Computed properties of Mg5GaSn (P4/mmm)

The starting structure is a calculated one from the Alexandria database (agm003759413).

Structure relaxed by r2SCAN in our DFT code. Relaxed separately: the hybrid HSE06 (our DFT code), PBEsol (our DFT code) and the machine-learned potential PET-OMAD-S.

Computing times, on virtual CPUs of a shared AMD EPYC server
Method | k-points | One run
r2SCAN (our DFT code) | 8×8×6 | 56 s on 1 CPU
r2SCAN (VASP) | 8×8×6 | not given
PBEsol (our DFT code) | 8×8×6 | 41 s on 1 CPU
r2SCAN+SOC (our DFT code) | 8×8×6 | 49 s on 2 CPUs
OFR2 (VASP) | 8×8×6 | not given
HSE06 (our DFT code) | 7×7×5 | 48 s on 4 CPUs
PET-OMAD-S | n/a | under 1 s on 1 CPU
One run is the wall time to compute the 7-atom cell from scratch, at fixed geometry with those k-points, plus any analysis of its bands, orbitals and charges, which differs between methods.

The resistivity is only the part that phonons cause in a perfect, ordered crystal, by the Boltzmann equation with harmonic phonons and no thermal expansion. In tests, half of 74 compounds measured 1.1 to 2 times r2SCAN's value, or 1.2 to 2.1 times PBEsol's, in part from their defects. A quarter measured more, carbides often several times as much, and a few about a third less than was computed. The mean over directions is the inverse of the mean conductivity, and is near a polycrystal's value. HSE06 tends to make a metal's bands too wide and its moments too large, so a GGA is often nearer to measurement. The density of states is a broadened average over interpolated bands, and can be 20% or more from the value at the Fermi level itself.

Property | r2SCAN | HSE06 | PBEsol | PET-OMAD-S
Formation energy (eV/atom) | −0.138 | −0.126 | −0.135 | −0.128
Volume per atom (Å³) | 22.02 | 22.24 | 21.92 | 21.93
Resistivity from phonons at 300 K (mean over directions), in μΩ cm | n/a | n/a | 17.1 | n/a
Bulk modulus (GPa) | n/a | 45 | 45 | 41
Density of states at E_F (states/eV per atom) | 0.27 | 0.24 | 0.30 | n/a
Highest phonon at Γ (cm⁻¹) | n/a | 272 | 268 | 261

It has no band gap in r2SCAN. It has none in HSE06 either.

At 0 K, PBEsol finds no imaginary vibration in a supercell of 126 atoms.

The crystal is tetragonal, P4/mmm (No. 123), with a = 4.661 Å, c = 7.096 Å. Its sites are Mg 1a (0, 0, 0), 4i (0, 1/2, 0.288); Ga 1b (0, 0, 1/2); Sn 1c (1/2, 1/2, 0).